Relaxed structures from a DFT study of Br on O's site in NbO2 (I41/a)

They can include metastable forms and reference structures, such as a clean host or a free molecule. Learned potentials proposed many of the starting structures, and made any amorphous part.

A periodic cell (1 Br, 32 Nb and 63 O atoms, charge +1), relaxed in r2SCAN:
96
Lattice="-6.8629 -6.8629 -2.9952 -6.8629 6.8629 -2.9952 0 0 -11.981" pbc="T T T"
O -12.005 0.121 -16.502
O -10.617 -1.943 -14.971
O -7.071 1.805 -15.008
O -10.168 1.801 -14.929
O -6.734 5.079 -14.874
Nb -8.692 -1.715 -14.822
O -5.128 -3.582 -13.709
Nb -5.117 -1.634 -13.651
O -5.115 0.379 -13.695
Nb -8.613 1.91 -13.644
Nb -5.129 4.92 -13.636
O -8.66 -0.137 -13.493
O -8.646 3.827 -13.459
O -8.435 -3.242 -13.403
Br -12.027 0.198 -13.436
O -5.194 2.935 -13.232
Nb -5.302 -5.076 -12.324
Nb -8.437 -1.655 -12.156
Nb -1.822 -1.675 -12.17
O -7.193 -5.106 -11.981
O -3.801 -1.607 -11.98
O -6.434 -1.427 -11.971
Nb -5.363 1.228 -11.96
O -7.256 1.622 -11.988
O -3.287 1.626 -11.97
O -9.978 1.817 -11.999
O -6.478 4.968 -11.956
O -10.386 -1.831 -11.916
Nb -8.388 5.177 -11.84
Nb -1.702 1.615 -10.665
O -5.217 2.777 -10.702
O -5.154 -3.737 -10.544
O -8.464 -3.032 -10.533
O -8.644 -0.32 -10.484
O -1.671 -0.318 -10.453
O -12.011 0.205 -10.499
O -8.658 3.63 -10.546
Nb -8.556 -4.961 -10.315
Nb -5.124 -1.865 -10.311
O -5.099 0.283 -10.32
Nb -8.641 1.614 -10.307
Nb -5.089 4.632 -10.275
O -6.999 -4.999 -9.031
O -10.634 -1.783 -9.001
O -6.67 -1.645 -9.017
O -3.595 -1.645 -9.002
O -7.045 1.752 -9.02
O -3.077 1.79 -9.005
O -6.711 4.951 -8.976
O -10.136 1.706 -8.867
Nb -4.992 1.936 -8.937
Nb -8.721 -1.73 -8.842
Nb -5.009 -4.941 -8.656
Nb -5.132 -1.655 -7.654
Nb -5.137 4.962 -7.678
Nb -8.572 1.903 -7.641
O -8.549 -0.164 -7.523
O -1.608 -0.126 -7.549
O -12.031 0.196 -7.488
O -5.128 0.378 -7.522
O -8.627 3.819 -7.475
O -8.44 -3.219 -7.377
O -5.168 3.01 -7.259
O -5.195 -3.535 -7.157
Nb -1.825 -1.665 -6.167
Nb -8.446 -1.644 -6.147
O -9.943 1.675 -6.059
Nb -5.313 -5.229 -6.044
O -10.431 -1.738 -5.967
O -3.773 -1.558 -5.958
O -7.241 1.681 -5.972
O -3.24 1.699 -5.992
O -6.508 5.127 -6.042
O -7.231 -5.186 -5.919
O -6.479 -1.48 -5.943
Nb -5.313 1.466 -5.883
Nb -11.877 1.612 -5.926
Nb -8.429 5.191 -5.848
Nb -1.681 1.638 -4.662
O -5.189 3.091 -4.701
O -8.679 3.633 -4.584
O -5.152 -3.762 -4.462
O -8.534 -3.045 -4.548
O -8.671 -0.314 -4.47
O -1.616 -0.295 -4.508
Nb -5.138 -1.837 -4.376
Nb -8.628 -4.968 -4.331
O -5.132 0.37 -4.335
Nb -8.641 1.619 -4.335
Nb -5.168 5.077 -4.31
O -7.056 -5.17 -3.106
O -6.675 -1.651 -3.085
O -3.609 -1.62 -3.098
O -3.101 1.829 -3.054
Nb -5.009 2.048 -2.993
O -1.772 -0.136 -1.571

A periodic cell (1 Br, 32 Nb and 63 O atoms, charge +1), relaxed in r2SCAN:
96
Lattice="-6.8629 -6.8629 -2.9952 -6.8629 6.8629 -2.9952 0 0 -11.981" pbc="T T T"
Nb -11.813 -1.902 -16.514
O -12.035 0.191 -16.473
Nb -8.4 5.173 -15.205
O -7.037 -4.993 -15.036
O -10.64 -1.673 -14.961
O -7.043 1.615 -14.908
O -10.113 1.686 -14.925
Nb -8.67 -1.702 -14.787
O -6.523 5.132 -14.692
Nb -5.161 -1.58 -13.652
Nb -8.58 1.887 -13.628
O -12.012 0.367 -13.492
O -5.16 3.044 -13.474
O -8.564 3.801 -13.497
O -5.127 -3.575 -13.35
O -8.582 -3.23 -13.404
Nb -12.028 -1.565 -13.368
O -8.578 -0.179 -13.428
O -5.124 0.331 -13.42
O -3.558 -1.669 -12.214
Nb -5.289 -5.161 -12.136
Nb -8.521 -1.694 -12.106
O -10.491 -1.693 -11.97
O -6.524 -1.693 -11.957
O -9.925 1.672 -12.005
O -7.223 1.653 -11.987
O -3.254 1.753 -12.009
O -6.498 5.112 -11.968
O -7.211 -5.049 -11.945
Nb -11.853 1.702 -11.809
Nb -5.294 1.685 -11.8
Nb -8.514 5.165 -11.803
Nb -4.888 -1.879 -10.859
Nb -1.704 1.592 -10.649
O -5.005 -3.758 -10.473
O -1.653 -0.315 -10.485
O -5.05 0.141 -10.469
O -12.028 0.152 -10.46
O -5.101 3.238 -10.515
O -8.561 3.545 -10.544
O -8.706 -3.001 -10.438
O -8.691 -0.391 -10.418
Nb -8.575 -4.979 -10.32
Nb -8.581 1.585 -10.306
O -3.659 -1.693 -9.224
Nb -4.998 1.692 -9.139
O -6.692 5.114 -9.064
O -7.01 -5.001 -9.021
O -3.065 1.729 -8.977
O -10.946 -1.75 -8.927
Br -6.584 -1.789 -8.946
O -7.023 1.596 -8.909
O -10.121 1.66 -8.899
Nb -9.096 -1.704 -8.77
Nb -5.199 4.965 -7.751
Nb -8.568 1.875 -7.628
O -1.624 -0.09 -7.541
O -4.991 0.297 -7.453
O -5.179 3.047 -7.469
O -8.547 3.785 -7.477
O -4.959 -3.601 -7.449
O -8.773 -3.244 -7.411
Nb -4.573 -1.578 -7.445
O -8.748 -0.191 -7.429
O -12.121 0.332 -7.425
Nb -5.275 -5.159 -6.162
Nb -1.813 -1.698 -6.202
O -6.555 5.175 -6.205
O -10.708 -1.711 -6.076
Nb -8.375 -1.709 -6.142
O -7.216 -5.048 -5.991
O -6.45 -1.736 -6.029
O -7.216 1.615 -6.03
O -9.964 1.76 -6.006
O -3.26 1.75 -6.024
Nb -5.282 1.703 -5.817
Nb -11.883 1.753 -5.821
Nb -8.473 5.164 -5.816
O -3.715 -1.757 -5.713
Nb -1.7 1.599 -4.653
O -5.16 0.142 -4.564
O -8.525 3.553 -4.553
O -5.139 -3.792 -4.545
O -8.724 -3.01 -4.538
O -8.666 -0.382 -4.536
O -1.71 -0.318 -4.488
Nb -5.558 5.293 -4.474
O -5.274 3.246 -4.439
Nb -8.596 -4.984 -4.338
Nb -5.186 -1.885 -4.307
Nb -8.582 1.579 -4.326
Nb -5.017 1.66 -3.151
O -6.727 -1.735 -3.044
O -3.646 -1.741 -3.027
O -3.105 1.686 -2.978
O -1.686 -0.091 -1.578

A periodic cell (1 Br, 32 Nb and 63 O atoms, charge +1), relaxed in r2SCAN:
96
Lattice="-6.8629 -6.8629 -2.9952 -6.8629 6.8629 -2.9952 0 0 -11.981" pbc="T T T"
Br -11.975 0.229 -16.497
O -10.666 -1.899 -15.051
O -7.013 -5.008 -14.977
O -7.047 1.704 -14.951
O -10.152 1.769 -14.96
Nb -8.724 -1.726 -14.835
Nb -5.112 -1.857 -13.677
Nb -5.13 4.617 -13.71
O -5.141 0.217 -13.581
Nb -8.587 1.868 -13.646
O -8.621 -0.17 -13.482
O -8.539 -3.245 -13.384
O -12.021 0.17 -13.414
O -5.167 2.77 -13.408
O -8.618 3.791 -13.449
O -5.154 -3.781 -13.227
Nb -1.822 -1.711 -12.155
Nb -8.43 -1.678 -12.145
O -6.461 5.007 -12.067
O -7.18 -5.102 -11.983
O -10.421 -1.721 -11.979
Nb -5.32 1.316 -11.977
O -7.221 1.638 -11.964
O -3.267 1.629 -11.986
O -9.944 1.7 -12.03
O -3.77 -1.665 -11.942
O -6.459 -1.578 -11.947
Nb -8.396 5.159 -11.85
Nb -11.858 1.686 -11.836
Nb -5.315 -5.073 -11.54
O -5.185 2.989 -10.75
Nb -1.713 1.616 -10.658
O -8.638 3.613 -10.562
O -8.551 -3.057 -10.52
O -8.616 -0.329 -10.491
O -1.644 -0.329 -10.479
O -12.022 0.141 -10.498
Nb -5.134 4.946 -10.357
Nb -8.611 -4.996 -10.324
O -5.125 -3.6 -10.283
Nb -5.123 -1.622 -10.3
O -5.12 0.375 -10.281
Nb -8.628 1.6 -10.316
O -7.025 -5.134 -9.091
O -10.653 -1.724 -9.008
O -6.688 -1.64 -9.024
O -3.595 -1.635 -8.982
O -7.055 1.777 -9.017
O -3.115 1.787 -9.016
Nb -5.017 2.052 -8.98
O -6.714 5.099 -8.976
O -10.145 1.726 -8.917
Nb -8.704 -1.715 -8.828
Nb -5.132 5.002 -7.719
Nb -5.139 -1.503 -7.591
O -1.667 -0.139 -7.599
Nb -8.596 1.888 -7.645
O -5.181 -3.627 -7.494
O -8.646 -0.152 -7.457
O -12.027 0.429 -7.466
O -5.16 0.428 -7.546
O -8.569 3.817 -7.497
O -8.529 -3.257 -7.427
Nb -12.025 -1.529 -7.383
O -5.159 3.074 -7.296
Nb -5.304 -5.191 -6.218
Nb -8.43 -1.688 -6.156
Nb -1.835 -1.678 -6.183
O -7.215 -5.162 -5.966
O -10.486 -1.847 -6.008
O -3.779 -1.661 -5.971
O -6.504 -1.65 -5.958
O -7.26 1.679 -6.013
O -3.278 1.701 -6.014
O -9.989 1.861 -6.007
O -6.458 5.162 -6.042
Nb -5.337 1.696 -5.778
Nb -8.417 5.176 -5.837
O -5.183 -3.726 -4.794
Nb -1.697 1.598 -4.675
O -8.587 -3.066 -4.557
O -8.552 3.611 -4.573
O -8.672 -0.336 -4.52
O -1.663 -0.323 -4.496
O -5.177 0.155 -4.489
O -5.184 3.246 -4.508
Nb -8.582 -4.992 -4.327
Nb -5.135 -1.833 -4.286
Nb -8.608 1.607 -4.316
Nb -4.979 1.662 -3.183
Nb -5.016 -4.627 -3.072
O -3.529 -1.651 -3.051
O -6.74 -1.756 -3.022
O -3.062 1.694 -2.991
O -6.683 4.985 -2.941
O -1.617 -0.152 -1.511

A periodic cell (1 Br, 64 Nb and 127 O atoms, charge +1), relaxed in r2SCAN:
192
Lattice="6.8629 6.8629 8.9857 -6.8629 6.8629 8.9857 0 -13.7257 5.9905" pbc="T T T"
O 0.408 -1.859 2.942
O -0.365 -5.203 2.987
O -0.315 1.79 2.995
Nb 1.558 1.804 3.45
O -1.647 -0.164 4.4
O 1.701 0.182 4.591
Nb -1.72 1.865 4.645
Nb 1.728 -1.904 4.677
O 1.779 3.224 4.77
Nb -1.831 -1.705 5.795
O 0.12 -8.533 5.943
O -0.185 -5.094 5.913
O -3.266 1.694 5.924
O -0.154 1.717 5.932
O -0.158 -11.841 5.973
O 0.149 -1.776 6.049
O 3.783 1.678 5.978
Nb 1.844 -4.947 6.054
Nb 1.874 1.652 6.191
Nb 1.726 -8.555 7.307
Nb -1.718 -4.994 7.318
Nb 1.733 -1.892 7.306
Nb -1.727 1.577 7.295
Nb 1.717 5.277 7.35
O 1.698 -6.495 7.492
O -1.734 -3.068 7.495
O -1.715 -0.35 7.485
O -1.693 3.593 7.539
O -1.714 -10.103 7.552
O -1.734 -7.013 7.556
O 1.671 0.152 7.578
O 1.66 3.183 7.577
O 1.72 -3.837 7.715
Nb -5.152 5.312 7.655
O 1.692 -10.531 7.763
Nb -5.018 1.626 8.727
Nb -1.579 -8.556 8.835
Nb 5.045 5.13 8.812
Nb -1.568 5.153 8.827
O -3.602 -1.712 8.927
Nb 1.54 1.671 8.91
O 0.367 -8.501 9.039
O -0.369 -5.179 8.989
O 3.587 -5.182 8.995
O -3.093 -5.128 8.956
O 0.368 -1.738 8.956
O 3.106 -1.735 8.957
O -3.094 1.68 8.968
O -0.379 1.684 8.989
O 3.61 1.683 8.969
O -3.613 5.004 9.021
O 0.368 5.143 9.025
O 3.103 5.099 8.985
Nb -1.551 -1.712 9.123
Nb 1.538 -5.241 9.208
Nb -5.132 -1.702 10.303
Nb 5.124 1.854 10.308
Nb -5.12 4.622 10.31
O 1.717 -3.635 10.395
O -1.736 -3.265 10.401
O -1.708 -0.181 10.427
O -5.124 0.28 10.44
O 1.742 3.022 10.448
O -1.722 3.777 10.445
O -1.786 6.528 10.449
O 1.742 6.989 10.444
Br -5.187 7.13 10.441
O -1.718 -9.925 10.465
O -1.753 -7.199 10.482
O 5.137 -0.177 10.514
O 1.724 0.321 10.474
O -5.1 2.78 10.508
O 5.111 3.773 10.511
O 5.225 6.524 10.466
Nb 1.728 -8.524 10.617
O 5.225 -3.258 10.558
Nb 1.725 -1.637 10.641
Nb -1.757 1.853 10.632
Nb 1.74 4.972 10.646
O 1.802 -6.587 10.741
Nb -1.762 -5.27 10.666
Nb -5.315 -5.235 11.754
Nb -1.85 -1.719 11.802
Nb 5.322 -1.695 11.827
Nb 1.848 8.522 11.826
O 0.17 -8.554 11.926
O -0.175 1.719 11.863
O 3.747 1.705 11.937
O -3.792 5.009 11.944
O 0.17 5.123 11.907
O 3.28 5.158 11.939
O -3.79 -8.602 11.988
O 3.262 -8.559 12
O -3.298 -5.141 12.042
O -0.193 -5.121 12.006
O 3.785 -5.093 11.984
Nb 1.856 -4.991 11.964
O 0.171 -1.74 12.016
O 3.278 -1.724 11.995
O -6.476 -1.562 12.012
O -3.773 -1.648 12.009
O -3.257 1.645 11.994
O -3.316 8.636 11.983
O -0.203 8.573 12.007
O 3.783 8.562 11.979
Nb -5.331 1.404 12.082
Nb -1.854 5.147 12.127
Nb 5.332 5.147 12.108
Nb -1.843 -8.575 12.155
Nb 1.825 1.697 12.161
O -5.195 -3.703 13.208
Nb -1.75 -4.987 13.327
Nb 1.731 -1.839 13.298
Nb -1.685 1.58 13.309
O -5.158 3.016 13.258
Nb 1.724 5.248 13.305
Nb -1.742 8.743 13.313
O 5.121 3.604 13.389
O -1.786 -7.025 13.537
O 5.184 -7.027 13.474
O -5.164 -6.501 13.496
O 1.696 -6.525 13.487
O -1.717 -3.054 13.491
O 5.14 -3.044 13.456
O -1.652 -0.343 13.468
O 5.092 -0.337 13.457
O 1.717 0.153 13.52
O 1.696 3.245 13.538
O -1.661 3.605 13.508
O -1.751 6.698 13.48
O 1.695 7.184 13.47
O 1.728 9.885 13.467
Nb 5.145 -4.977 13.636
O 1.701 -3.781 13.612
O -5.125 0.287 13.646
Nb 5.084 1.59 13.64
Nb -5.131 -1.775 13.696
Nb 1.542 1.691 14.815
Nb -1.563 5.164 14.794
O 3.603 -5.155 14.936
Nb -5.035 -4.52 14.949
O -3.534 -1.645 14.948
O -3.104 1.77 14.905
O -0.381 8.557 14.911
O -0.387 -5.185 14.96
O -3.156 -4.982 14.973
O 0.393 -1.714 14.952
O 3.071 -1.733 14.971
O -0.381 1.703 15.02
O 3.581 1.71 15.045
O -3.565 5.146 15.021
O 0.375 5.136 14.979
O 3.096 5.13 14.965
Nb -1.55 -1.688 15.13
Nb 5.013 -1.687 15.147
Nb 1.547 8.555 15.094
Nb 1.54 -5.181 15.174
Nb 5.149 -5.259 16.306
O 1.712 6.99 16.35
O -1.681 -3.244 16.42
O -1.706 -0.148 16.433
O 1.718 3.042 16.431
O -1.726 3.801 16.438
O 1.696 10.09 16.405
O -1.692 10.454 16.386
O 1.69 -3.639 16.468
O 1.695 0.322 16.465
O -1.68 6.512 16.46
Nb -1.766 -5.26 16.636
Nb 1.714 -1.611 16.619
Nb -1.751 1.876 16.642
Nb 1.731 4.964 16.609
Nb -1.689 8.44 16.632
Nb -1.826 -1.694 17.799
O -0.18 1.741 17.89
O 0.188 5.137 17.904
O -3.767 -1.658 18.005
O 0.176 -1.738 18.045
O 3.254 -1.734 18.005
O -0.158 8.554 18.037
Nb 1.847 1.682 18.087
Nb -1.84 5.141 18.129
O 0.182 11.797 18.053
Nb 1.73 -1.912 19.314
Nb -1.705 1.596 19.299
O 1.75 0.116 19.431
O -1.746 -3.054 19.494
O -1.705 -0.333 19.495
O 1.687 3.213 19.519
O 0.39 -1.707 20.945
O -0.369 1.675 21.005
Nb -1.562 -1.698 21.121

A periodic cell (64 Nb and 128 O atoms), relaxed in r2SCAN:
192
Lattice="6.8629 6.8629 8.9857 -6.8629 6.8629 8.9857 0 -13.7257 5.9905" pbc="T T T"
Nb 1.555 1.701 2.838
O -0.375 -5.16 2.973
O 0.376 -1.702 2.973
O -0.375 1.702 3.017
O -1.702 -3.259 4.431
O -1.717 -0.167 4.456
O 1.715 0.342 4.485
O 1.729 3.056 4.471
Nb -1.73 1.877 4.649
Nb 1.719 -1.584 4.665
Nb 1.848 -5.151 5.818
Nb -1.847 -1.712 5.818
O -0.172 -11.996 5.928
O 0.172 -8.59 5.929
O -0.172 1.73 5.928
O -3.265 1.713 5.951
O 3.774 1.716 5.981
O -0.172 -5.135 6.052
O 0.172 -1.73 6.052
Nb 1.847 1.712 6.162
Nb 1.72 -8.447 7.316
Nb -1.73 -4.985 7.331
Nb 1.73 -1.877 7.332
Nb -1.719 1.584 7.316
Nb 1.72 5.279 7.316
O 1.702 -10.466 7.549
O -1.718 -7.029 7.526
O 1.716 -6.521 7.497
O 1.728 -3.807 7.51
O -1.729 -3.056 7.51
O -1.715 -0.342 7.496
O 1.717 0.167 7.524
O 1.702 3.26 7.55
O -1.701 -10.122 7.55
O -1.702 3.603 7.55
Nb -5.144 5.279 7.66
Nb -1.555 -8.564 8.829
Nb -5.015 1.712 8.814
Nb 1.555 1.701 8.829
Nb -1.555 5.162 8.829
Nb 5.015 5.151 8.814
O 3.598 -5.15 8.947
O -3.598 -1.711 8.947
O 0.376 -8.565 9.008
O -0.376 -5.16 8.964
O -3.089 -5.147 8.977
O 0.375 -1.702 8.963
O 3.089 -1.715 8.977
O -3.089 1.715 8.995
O -0.375 1.702 9.008
O 3.598 1.711 9.024
O -3.599 5.149 9.024
O 3.089 5.147 8.995
O 0.375 5.16 9.007
Nb 1.555 -5.162 9.143
Nb -1.555 -1.701 9.143
Nb -5.143 -1.584 10.312
Nb 5.133 1.877 10.327
Nb -5.133 4.985 10.327
O 1.718 -6.697 10.446
O 1.701 -3.604 10.422
O -1.702 -3.26 10.422
O -1.718 -0.167 10.447
O 1.719 7.029 10.446
O -1.728 -9.919 10.462
O -1.715 -7.205 10.475
O 5.161 -3.26 10.546
O 5.144 -0.167 10.521
O -5.147 0.342 10.492
O 1.715 0.342 10.475
O -5.135 3.055 10.505
O 1.729 3.056 10.461
O -1.728 3.807 10.462
O 5.134 3.807 10.505
O -1.716 6.521 10.475
O 5.148 6.521 10.492
O -5.145 7.029 10.52
Nb 1.73 -8.74 10.64
Nb -1.73 1.878 10.639
Nb 1.73 4.985 10.64
Nb -1.72 -5.279 10.655
Nb 1.719 -1.584 10.655
Nb -5.308 -5.161 11.824
Nb 1.848 -5.151 11.809
Nb -1.847 -1.712 11.809
Nb 5.308 -1.701 11.825
Nb 1.848 8.575 11.808
O 0.172 -8.59 11.92
O 3.265 -8.574 11.943
O -3.264 1.714 11.943
O -0.172 1.729 11.918
O 0.172 5.135 11.919
O 3.265 5.152 11.942
O -3.774 -8.578 11.972
O -3.265 -5.152 12.02
O -0.172 -5.135 12.043
O 3.774 -5.148 11.99
O -3.774 -1.716 11.99
O 0.172 -1.73 12.044
O 3.264 -1.714 12.019
O 3.774 1.716 11.971
O -3.774 5.148 11.972
O -3.265 8.574 12.019
O -0.172 8.591 12.042
O 3.774 8.578 11.99
Nb -5.308 1.701 12.137
Nb 5.308 5.162 12.137
Nb -1.847 -8.575 12.153
Nb 1.847 1.712 12.153
Nb -1.848 5.151 12.153
Nb -1.73 -4.985 13.322
Nb 1.73 -1.878 13.323
Nb -1.718 1.584 13.307
Nb 1.72 5.279 13.306
Nb -1.73 8.741 13.321
O 5.145 -7.029 13.442
O -5.145 0.166 13.441
O -5.161 3.26 13.416
O -1.718 -7.029 13.516
O -5.148 -6.521 13.47
O 1.716 -6.521 13.487
O -5.134 -3.807 13.456
O 1.728 -3.807 13.5
O -1.729 -3.056 13.501
O 5.135 -3.056 13.457
O -1.715 -0.342 13.487
O 5.147 -0.342 13.47
O 1.718 0.166 13.516
O 1.702 3.26 13.54
O -1.701 3.603 13.541
O -1.718 6.697 13.516
O 1.715 7.205 13.487
O 1.728 9.919 13.5
Nb 5.133 -4.985 13.635
Nb -5.133 -1.877 13.635
Nb 5.143 1.584 13.65
Nb 1.555 1.701 14.819
Nb -1.555 5.162 14.819
O 3.599 -5.149 14.938
O -3.598 -1.711 14.937
O -0.375 -5.16 14.954
O -3.089 -5.147 14.967
O 0.375 -1.702 14.954
O 3.088 -1.715 14.967
O -3.088 1.715 14.985
O -0.375 1.702 14.998
O 3.598 1.712 15.015
O -3.598 5.15 15.014
O 3.089 5.147 14.985
O 0.375 5.16 14.998
O -0.376 8.565 14.954
Nb -5.015 -5.151 15.148
Nb 1.555 -5.162 15.133
Nb -1.555 -1.701 15.133
Nb 5.015 -1.712 15.148
Nb 1.555 8.564 15.133
Nb 5.144 -5.279 16.302
O 1.702 -3.603 16.412
O -1.702 -3.259 16.412
O -1.717 -0.167 16.437
O 1.718 7.029 16.436
O 1.701 10.122 16.412
O -1.702 10.466 16.412
O 1.715 0.342 16.465
O 1.729 3.056 16.452
O -1.728 3.807 16.452
O -1.715 6.52 16.465
Nb -1.72 -5.278 16.646
Nb 1.719 -1.584 16.646
Nb -1.73 1.877 16.63
Nb 1.73 4.985 16.631
Nb -1.72 8.447 16.646
Nb -1.847 -1.712 17.799
O -0.172 1.73 17.909
O 0.172 5.135 17.91
O -3.774 -1.716 17.981
O 0.172 -1.73 18.034
O 3.265 -1.713 18.01
O -0.172 8.591 18.033
O 0.172 11.996 18.035
Nb 1.847 1.712 18.143
Nb -1.847 5.15 18.144
Nb 1.73 -1.877 19.313
Nb -1.719 1.584 19.297
O -1.729 -3.056 19.491
O -1.715 -0.342 19.477
O 1.717 0.167 19.506
O 1.702 3.259 19.531
O 0.375 -1.702 20.944
O -0.375 1.702 20.988
O 0.375 5.16 20.989
Nb -1.555 -1.701 21.123

A periodic cell (1 Br, 32 Nb and 63 O atoms, charge +1), relaxed in HSE06:
96
Lattice="-6.8629 -6.8629 -2.9952 -6.8629 6.8629 -2.9952 0 0 -11.981" pbc="T T T"
Br -11.971 0.26 -16.491
O -7.021 -5.012 -14.996
O -10.65 -1.872 -15.037
O -7.073 1.698 -14.975
O -10.144 1.776 -14.943
Nb -8.728 -1.717 -14.809
Nb -5.147 -1.858 -13.7
Nb -8.588 1.86 -13.661
Nb -5.147 4.653 -13.717
O -8.604 -0.176 -13.464
O -5.154 0.249 -13.538
O -5.157 2.814 -13.465
O -8.592 3.765 -13.464
O -8.545 -3.243 -13.413
O -12.023 0.221 -13.41
O -5.155 -3.765 -13.25
Nb -1.856 -1.705 -12.166
Nb -8.447 -1.693 -12.149
Nb -5.321 1.386 -12.009
O -7.182 1.647 -11.983
O -9.945 1.711 -12.001
O -3.23 1.657 -11.996
O -6.486 5.021 -12.043
O -7.158 -5.093 -11.949
O -10.417 -1.712 -11.949
O -3.766 -1.668 -11.949
O -6.495 -1.633 -11.937
Nb -11.834 1.696 -11.871
Nb -8.396 5.153 -11.845
Nb -5.323 -5.059 -11.532
Nb -1.696 1.612 -10.677
O -5.164 3.005 -10.747
O -8.597 3.618 -10.56
O -8.562 -3.085 -10.48
O -8.566 -0.31 -10.47
O -1.657 -0.305 -10.475
O -12.037 0.176 -10.502
O -5.119 0.385 -10.388
Nb -8.598 -4.997 -10.299
O -5.129 -3.599 -10.308
Nb -5.145 -1.624 -10.28
Nb -8.586 1.594 -10.295
Nb -5.129 4.947 -10.314
O -7.04 -5.127 -9.04
O -10.641 -1.716 -8.985
O -6.662 -1.667 -8.976
O -3.621 -1.669 -8.982
O -10.116 1.714 -8.958
O -7.04 1.78 -8.994
O -3.133 1.797 -9.017
Nb -5.001 2.072 -8.987
O -6.714 5.09 -8.991
Nb -8.733 -1.705 -8.811
Nb -8.588 1.884 -7.66
Nb -5.146 4.99 -7.73
Nb -5.132 -1.488 -7.613
O -1.681 -0.161 -7.579
O -5.179 -3.699 -7.455
O -8.552 -3.242 -7.457
O -12.018 0.403 -7.5
O -5.144 0.406 -7.532
O -8.578 3.785 -7.504
Nb -12.032 -1.54 -7.359
O -8.628 -0.167 -7.448
O -5.135 3.069 -7.303
Nb -5.303 -5.209 -6.209
Nb -8.433 -1.702 -6.16
Nb -1.838 -1.695 -6.197
O -7.189 -5.163 -5.982
O -10.511 -1.834 -6.006
O -6.532 -1.674 -5.994
O -3.76 -1.691 -5.996
O -7.238 1.7 -5.991
O -3.255 1.697 -6.002
O -10.016 1.882 -6.021
O -6.493 5.138 -6.013
Nb -5.338 1.7 -5.778
Nb -8.438 5.165 -5.832
O -5.17 -3.739 -4.781
Nb -1.709 1.581 -4.683
O -8.598 -3.097 -4.541
O -8.668 -0.314 -4.518
O -1.674 -0.316 -4.511
O -5.166 0.155 -4.503
O -5.169 3.214 -4.486
O -8.573 3.626 -4.537
Nb -8.57 -4.994 -4.333
Nb -5.146 -1.839 -4.285
Nb -8.622 1.597 -4.31
Nb -4.972 1.642 -3.206
Nb -5.009 -4.609 -3.068
O -6.747 -1.746 -3.037
O -3.548 -1.674 -3.031
O -3.081 1.686 -3.005
O -6.681 5.023 -2.969
O -1.638 -0.174 -1.513

A periodic cell (1 Br, 32 Nb and 63 O atoms, net moment 1 μB), relaxed in HSE06:
96
Lattice="-6.8629 -6.8629 -2.9952 -6.8629 6.8629 -2.9952 0 0 -11.981" pbc="T T T"
Br -11.954 0.261 -16.489
O -7.024 -5.021 -14.999
O -10.64 -1.891 -15.047
O -7.081 1.696 -14.97
O -10.146 1.773 -14.93
Nb -8.728 -1.725 -14.812
Nb -5.147 -1.855 -13.712
Nb -8.599 1.863 -13.651
Nb -5.15 4.651 -13.725
O -8.602 -0.185 -13.477
O -5.163 0.251 -13.535
O -5.161 2.813 -13.465
O -8.592 3.771 -13.474
O -8.535 -3.25 -13.42
O -11.984 0.166 -13.376
O -5.172 -3.747 -13.261
Nb -8.445 -1.7 -12.156
Nb -1.851 -1.705 -12.172
O -6.488 5.02 -12.053
O -7.188 -5.105 -11.954
O -3.757 -1.652 -11.971
Nb -5.326 1.384 -11.991
O -7.189 1.642 -11.989
O -9.913 1.706 -11.983
O -3.233 1.651 -12.003
O -10.404 -1.753 -11.95
O -6.493 -1.638 -11.94
Nb -11.84 1.685 -11.896
Nb -8.399 5.153 -11.842
Nb -5.355 -5.086 -11.541
Nb -1.7 1.606 -10.68
O -5.168 2.998 -10.748
O -8.589 3.617 -10.557
O -8.55 -3.09 -10.475
O -8.563 -0.321 -10.475
O -1.648 -0.307 -10.486
O -11.955 0.143 -10.53
O -5.118 0.382 -10.386
Nb -8.604 -5 -10.292
O -5.057 -3.585 -10.312
Nb -5.137 -1.667 -10.293
Nb -8.589 1.584 -10.302
Nb -5.126 4.963 -10.317
O -7.074 -5.132 -8.998
O -10.628 -1.738 -8.978
O -6.661 -1.653 -8.983
O -3.601 -1.628 -9
O -10.123 1.708 -8.978
O -7.047 1.776 -8.989
O -3.13 1.791 -9.022
Nb -5.006 2.056 -8.983
O -6.709 5.078 -8.98
Nb -8.721 -1.708 -8.812
Nb -8.604 1.877 -7.666
Nb -5.134 4.991 -7.726
Nb -5.121 -1.524 -7.622
O -1.671 -0.164 -7.568
O -5.117 -3.651 -7.509
O -8.56 -3.242 -7.46
O -12.027 0.375 -7.5
O -5.145 0.397 -7.534
O -8.583 3.778 -7.501
Nb -12.025 -1.533 -7.367
O -8.639 -0.168 -7.445
O -5.134 3.055 -7.299
Nb -5.326 -5.195 -6.259
Nb -8.433 -1.705 -6.161
Nb -1.829 -1.701 -6.196
O -7.205 -5.161 -5.993
O -10.506 -1.845 -6.006
O -6.533 -1.68 -5.999
O -3.748 -1.683 -5.989
O -7.252 1.693 -5.992
O -3.269 1.69 -6
O -10.03 1.883 -6.019
O -6.493 5.137 -6.022
Nb -5.353 1.688 -5.782
Nb -8.433 5.159 -5.836
O -5.174 -3.742 -4.795
Nb -1.731 1.575 -4.681
O -8.592 -3.104 -4.547
O -8.668 -0.317 -4.517
O -1.678 -0.323 -4.511
O -5.174 0.148 -4.503
O -5.183 3.203 -4.491
O -8.576 3.621 -4.537
Nb -8.576 -5 -4.337
Nb -5.14 -1.846 -4.295
Nb -8.633 1.594 -4.302
Nb -4.989 1.639 -3.207
Nb -5.022 -4.605 -3.079
O -6.745 -1.749 -3.049
O -3.543 -1.672 -3.038
O -3.096 1.685 -2.997
O -6.682 5.018 -2.975
O -1.636 -0.174 -1.524
